Crystal record: GePbC2 (P-6m2)

This crystal was modelled from GeSiC2 (P-6m2; itself made from C by substitution) by replacing Si by Pb.

Method
Structure relaxed by rev-vdW-DF2 in the program Quantum ESPRESSO. Relaxed separately: r2SCAN+rVV10 (VASP) and LDA (GPAW).

Computing times, on virtual CPUs of a shared server
Method | k-points | One run
rev-vdW-DF2 (Quantum ESPRESSO) | 9×9×4 | 5.6 min on 2 CPUs
LDA (GPAW) | 9×9×4 | not given
r2SCAN+rVV10 (VASP) | 9×9×4 | not given
One run is the wall time to compute the 4-atom cell from scratch, at fixed geometry with those k-points, plus any analysis of its bands, orbitals and charges, which differs between methods.

A machine-learned potential finds that this structure, once disturbed, distorts and gains at least 537 meV per atom. Spin-orbit coupling is left out of the properties listed below, though the crystal holds Pb. The formation energy's elemental references include diamond-cubic C.

Structure
The crystal is hexagonal (P-6m2). Its primitive cell in JSON:
{"lattice_angstrom": [[3.5371, 0.0, 0.0], [-1.7685, 3.0632, 0.0], [0.0, 0.0, 6.7276]], "species": ["C", "C", "Pb", "Ge"], "fractional": [[0.0, 0.0, 0.5], [0.3333, 0.6667, 0.0], [0.6667, 0.3333, 0.5], [0.0, 0.0, 0.0]]}

Stability
At 0 K, rev-vdW-DF2 finds it unstable, with imaginary vibration at the zone centre (down to 274i cm⁻¹). In rev-vdW-DF2 it is unstable against its elements.

Properties
Property | Method and value
Band gap (eV) | rev-vdW-DF2 gives 0.00, r2SCAN+rVV10 gives 0.39, LDA gives 0.60
Formation energy (eV/atom) | rev-vdW-DF2 gives 1.635, r2SCAN+rVV10 gives 1.592
Volume per atom (Å³) | rev-vdW-DF2 gives 18.22, r2SCAN+rVV10 gives 17.68, LDA gives 16.90
Bulk modulus (GPa) | rev-vdW-DF2 gives 60

It has no band gap in rev-vdW-DF2. In VASP, rev-vdW-DF2 gives a band gap of 0.10 eV.